Relaxed structures: Cs2ZnSi

In Cs2ZnSi, every Zn atom was replaced by Be, Mg, Cd or Pb. Each began in the structure of Cs2ZnSi, and the atoms and the lattice relaxed within its symmetry.

Cs2ZnSi (Cmcm), relaxed in PBEsol (our DFT code):
{"group": "Cmcm", "cell": {"a": 11.397, "b": 7.766, "c": 6.506}, "sites": [["Cs", "8g", 0.1665, 0.3477, 0.75], ["Si", "4c", 0, 0.2178, 0.25], ["Zn", "4a", 0, 0, 0]]}

Cs2ZnSi (Cmcm), relaxed in optB88-vdW (CP2K):
{"group": "Cmcm", "cell": {"a": 11.613, "b": 7.802, "c": 6.717}, "sites": [["Cs", "8g", 0.1674, 0.3488, 0.75], ["Si", "4c", 0, 0.2174, 0.25], ["Zn", "4a", 0, 0, 0]]}

Cs2MgSi (Cmcm), relaxed in PBEsol (our DFT code):
{"group": "Cmcm", "cell": {"a": 11.527, "b": 8.472, "c": 6.573}, "sites": [["Cs", "8g", 0.168, 0.3643, 0.25], ["Mg", "4a", 0, 0, 0], ["Si", "4c", 0, 0.2356, 0.75]]}

Cs2PbSi (Cmcm), unstable to distortion according to a learned potential, relaxed in optB88-vdW (CP2K) (doubtful: it relaxed to a cell whose proportions differ from the given one's by over 8%):
{"group": "Cmcm", "cell": {"a": 11.592, "b": 8.054, "c": 8.004}, "sites": [["Cs", "8g", 0.1771, 0.372, 0.75], ["Pb", "4a", 0, 0, 0], ["Si", "4c", 0, 0.2343, 0.25]]}

Cs2CdSi (Cmcm), held on the lattice of Cs2ZnSi, relaxed in PBEsol (our DFT code):
{"group": "Cmcm", "cell": {"a": 11.398, "b": 7.765, "c": 6.508}, "sites": [["Cd", "4a", 0, 0, 0], ["Cs", "8g", 0.1703, 0.3564, 0.75], ["Si", "4c", 0, 0.2457, 0.25]]}
